Relaxed structures: CoTa2O6

A uniaxial stress strained CoTa2O6 along [100]. Positive strain is tensile. The atoms and the rest of the lattice relaxed, so that the only stress is the imposed one.

CoTa2O6 (P42/mnm), -0.75% uniaxial strain along [100], spin-polarized, relaxed in PBEsol (VASP):
{"group": "Pnnm", "cell": {"a": 4.718, "b": 4.773, "c": 9.016}, "sites": [["Co", "2a", 0, 0, 0], ["O", "4g", 0.1952, 0.8105, 0.5], ["O", "8h", 0.2068, 0.7977, 0.1729], ["Ta", "4e", 0, 0, 0.3299]]}

CoTa2O6 (P42/mnm), +0.75% uniaxial strain along [100], spin-polarized, relaxed in PBEsol (VASP):
{"group": "Pnnm", "cell": {"a": 4.733, "b": 4.789, "c": 8.99}, "sites": [["Co", "2a", 0, 0, 0], ["O", "4g", 0.1947, 0.8109, 0.5], ["O", "8h", 0.2071, 0.7972, 0.1729], ["Ta", "4e", 0, 0, 0.3295]]}

CoTa2O6 (P42/mnm), +1.5% uniaxial strain along [100], spin-polarized, relaxed in PBEsol (VASP):
{"group": "Pnnm", "cell": {"a": 4.713, "b": 4.825, "c": 8.975}, "sites": [["Co", "2a", 0, 0, 0], ["O", "4g", 0.1973, 0.8138, 0.5], ["O", "8h", 0.2094, 0.7991, 0.1728], ["Ta", "4e", 0, 0, 0.3293]]}

CoTa2O6 (P42/mnm), +1.5% uniaxial strain along [100], other dimensions held, spin-polarized, relaxed in PBEsol (VASP):
{"group": "Pnnm", "cell": {"a": 4.753, "b": 4.825, "c": 9.003}, "sites": [["Co", "2a", 0, 0, 0], ["O", "4g", 0.1939, 0.8126, 0.5], ["O", "8h", 0.2077, 0.7971, 0.1735], ["Ta", "4e", 0, 0, 0.3292]]}
